Relaxed structures: Pt2Cu

In Pt2Cu, one Pt atom in 24 (site 1 of 4) was replaced by Pd or Ag. All runs used one cell of 36 atoms, in which the atoms and the lattice relaxed.

Pt2Cu (P3m1), relaxed in r2SCAN+D3(BJ)-ATM:
{"group": "P3m1", "cell": {"a": 5.436, "c": 6.629}, "sites": [["Cu", "1c", "2/3", "1/3", 0.6568], ["Cu", "3d", 0.3379, 0.169, 0.3309], ["Pt", "1a", 0, 0, 0.0008], ["Pt", "1b", "1/3", "2/3", 0.3316], ["Pt", "3d", 0.1656, 0.3311, 0.651], ["Pt", "3d", 0.501, 0.002, 0.0034]]}

Pt2Cu (started in P3m1), relaxed in HSE06:
{"group": "P3", "cell": {"a": 5.437, "c": 6.673}, "sites": [["Cu", "1c", "2/3", "1/3", 0.3404], ["Cu", "3d", 0.3348, 0.1675, 0.6702], ["Pt", "1a", 0, 0, 0.006], ["Pt", "1b", "1/3", "2/3", 0.6666], ["Pt", "3d", 0.166, 0.3322, 0.3483], ["Pt", "3d", 0.5002, 0.0007, 0.9956]]}

Pd substituting for Pt (site 1 of 4) in Pt2Cu (P3m1), 1 in 24, relaxed in r2SCAN:
{"group": "R3", "cell": {"a": 9.431, "c": 19.92}, "sites": [["Cu", "9b", 0.0003, 0.8313, 0.1102], ["Cu", "9b", 0.0006, 0.6669, 0.2193], ["Cu", "9b", 0.1631, 0.6667, 0.4438], ["Cu", "9b", 0.1649, 0.667, 0.1103], ["Pd", "3a", 0, 0, 0.6678], ["Pt", "3a", 0, 0, 0.0003], ["Pt", "3a", 0, 0, 0.3336], ["Pt", "9b", 0.0001, 0.1654, 0.5505], ["Pt", "9b", 0.0001, 0.1658, 0.2168], ["Pt", "9b", 0.0002, 0.5011, 0.3343], ["Pt", "9b", 0.0011, 0.3343, 0.4436], ["Pt", "9b", 0.1655, 0.8321, 0.3343], ["Pt", "9b", 0.1657, 0.0002, 0.8836], ["Pt", "9b", 0.1657, 0.8323, 0.0011]]}

Pd substituting for Pt (site 1 of 4) in Pt2Cu (P3m1), 1 in 24, relaxed in PBEsol:
{"group": "R3", "cell": {"a": 9.38, "c": 19.801}, "sites": [["Cu", "9b", 0.0003, 0.8314, 0.1103], ["Cu", "9b", 0.0005, 0.6668, 0.2191], ["Cu", "9b", 0.1636, 0.6667, 0.4437], ["Cu", "9b", 0.165, 0.6669, 0.1104], ["Pd", "3a", 0, 0, 0.6679], ["Pt", "3a", 0, 0, 0.0005], ["Pt", "3a", 0, 0, 0.3338], ["Pt", "9b", 0, 0.1654, 0.5508], ["Pt", "9b", 0.0001, 0.1658, 0.2171], ["Pt", "9b", 0.0003, 0.5012, 0.334], ["Pt", "9b", 0.0009, 0.3341, 0.4435], ["Pt", "9b", 0.1655, 0.832, 0.334], ["Pt", "9b", 0.1656, 0.8322, 0.0007], ["Pt", "9b", 0.1657, 0.0003, 0.8839]]}

Pd substituting for Pt (site 1 of 4) in Pt2Cu (P3m1), 1 in 24, relaxed in r2SCAN+D3(BJ)-ATM:
{"group": "R3", "cell": {"a": 9.413, "c": 19.872}, "sites": [["Cu", "9b", 0.0003, 0.8311, 0.1102], ["Cu", "9b", 0.0006, 0.6668, 0.2192], ["Cu", "9b", 0.163, 0.6667, 0.4438], ["Cu", "9b", 0.1648, 0.667, 0.1103], ["Pd", "3a", 0, 0, 0.6679], ["Pt", "3a", 0, 0, 0.0004], ["Pt", "3a", 0, 0, 0.3337], ["Pt", "9b", 0.0001, 0.1654, 0.5505], ["Pt", "9b", 0.0001, 0.1658, 0.2168], ["Pt", "9b", 0.0002, 0.501, 0.3343], ["Pt", "9b", 0.0011, 0.3343, 0.4435], ["Pt", "9b", 0.1655, 0.8321, 0.3342], ["Pt", "9b", 0.1657, 0.0002, 0.8836], ["Pt", "9b", 0.1657, 0.8323, 0.001]]}

Pd substituting for Pt (site 1 of 4) in Pt2Cu (P3m1), 1 in 24, relaxed in HSE06:
{"group": "R3", "cell": {"a": 9.418, "c": 19.994}, "sites": [["Cu", "9b", 0.0002, 0.8327, 0.1099], ["Cu", "9b", 0.0005, 0.6668, 0.2202], ["Cu", "9b", 0.1647, 0.6667, 0.4434], ["Cu", "9b", 0.1661, 0.6669, 0.11], ["Pd", "3a", 0, 0, 0.666], ["Pt", "3a", 0, 0, 0.3315], ["Pt", "3a", 0, 0, 0.9981], ["Pt", "9b", 0.0001, 0.1659, 0.5508], ["Pt", "9b", 0.0002, 0.1663, 0.217], ["Pt", "9b", 0.0002, 0.5006, 0.0013], ["Pt", "9b", 0.0008, 0.334, 0.4441], ["Pt", "9b", 0.1662, 0.8328, 0.0013], ["Pt", "9b", 0.1662, 0.0002, 0.8838], ["Pt", "9b", 0.1667, 0.8333, 0.6681]]}

Ag substituting for Pt (site 1 of 4) in Pt2Cu (P3m1), 1 in 24, relaxed in r2SCAN:
{"group": "R3", "cell": {"a": 9.444, "c": 19.944}, "sites": [["Ag", "3a", 0, 0, 0.6717], ["Cu", "9b", 0.0015, 0.8327, 0.11], ["Cu", "9b", 0.0019, 0.6677, 0.2199], ["Cu", "9b", 0.1567, 0.6669, 0.4451], ["Cu", "9b", 0.1665, 0.6679, 0.1101], ["Pt", "3a", 0, 0, 0.0002], ["Pt", "3a", 0, 0, 0.3335], ["Pt", "9b", 0.0004, 0.166, 0.5502], ["Pt", "9b", 0.0006, 0.3314, 0.7763], ["Pt", "9b", 0.0015, 0.5022, 0.0006], ["Pt", "9b", 0.1657, 0.0004, 0.8833], ["Pt", "9b", 0.166, 0.0003, 0.2164], ["Pt", "9b", 0.166, 0.8315, 0.6672], ["Pt", "9b", 0.1661, 0.8327, 0.0008]]}

Ag substituting for Pt (site 1 of 4) in Pt2Cu (P3m1), 1 in 24, relaxed in PBEsol:
{"group": "R3", "cell": {"a": 9.393, "c": 19.822}, "sites": [["Ag", "3a", 0, 0, 0.6713], ["Cu", "9b", 0.0013, 0.8326, 0.1101], ["Cu", "9b", 0.0016, 0.6675, 0.2195], ["Cu", "9b", 0.1582, 0.6669, 0.4449], ["Cu", "9b", 0.1663, 0.6677, 0.1102], ["Pt", "3a", 0, 0, 0.0004], ["Pt", "3a", 0, 0, 0.3337], ["Pt", "9b", 0.0003, 0.166, 0.5506], ["Pt", "9b", 0.0006, 0.3317, 0.7763], ["Pt", "9b", 0.0014, 0.5021, 0.0003], ["Pt", "9b", 0.1657, 0.0003, 0.8837], ["Pt", "9b", 0.166, 0.0002, 0.2168], ["Pt", "9b", 0.166, 0.8325, 0.0005], ["Pt", "9b", 0.166, 0.8315, 0.667]]}

Ag substituting for Pt (site 1 of 4) in Pt2Cu (P3m1), 1 in 24, relaxed in r2SCAN+D3(BJ)-ATM:
{"group": "R3", "cell": {"a": 9.425, "c": 19.899}, "sites": [["Ag", "3a", 0, 0, 0.6718], ["Cu", "9b", 0.0015, 0.8325, 0.11], ["Cu", "9b", 0.0018, 0.6677, 0.2197], ["Cu", "9b", 0.1567, 0.6669, 0.445], ["Cu", "9b", 0.1664, 0.6678, 0.1102], ["Pt", "3a", 0, 0, 0.0003], ["Pt", "3a", 0, 0, 0.3337], ["Pt", "9b", 0.0004, 0.166, 0.5503], ["Pt", "9b", 0.0006, 0.3315, 0.7763], ["Pt", "9b", 0.0014, 0.5022, 0.0005], ["Pt", "9b", 0.1657, 0.0004, 0.8833], ["Pt", "9b", 0.166, 0.0002, 0.2164], ["Pt", "9b", 0.166, 0.8315, 0.6672], ["Pt", "9b", 0.1661, 0.8327, 0.0008]]}

Ag substituting for Pt (site 1 of 4) in Pt2Cu (P3m1), 1 in 24, relaxed in HSE06:
{"group": "R3", "cell": {"a": 9.433, "c": 20.021}, "sites": [["Ag", "3a", 0, 0, 0.6697], ["Cu", "9b", 0.0013, 0.8339, 0.1096], ["Cu", "9b", 0.0016, 0.6675, 0.2207], ["Cu", "9b", 0.1594, 0.6669, 0.4446], ["Cu", "9b", 0.1669, 0.1658, 0.4432], ["Pt", "3a", 0, 0, 0.3315], ["Pt", "3a", 0, 0, 0.998], ["Pt", "9b", 0.0003, 0.1665, 0.5505], ["Pt", "9b", 0.0006, 0.3319, 0.7769], ["Pt", "9b", 0.0019, 0.5017, 0.001], ["Pt", "9b", 0.1663, 0.0005, 0.8835], ["Pt", "9b", 0.1664, 0.0002, 0.2167], ["Pt", "9b", 0.1667, 0.8333, 0.0009], ["Pt", "9b", 0.1673, 0.8324, 0.6677]]}
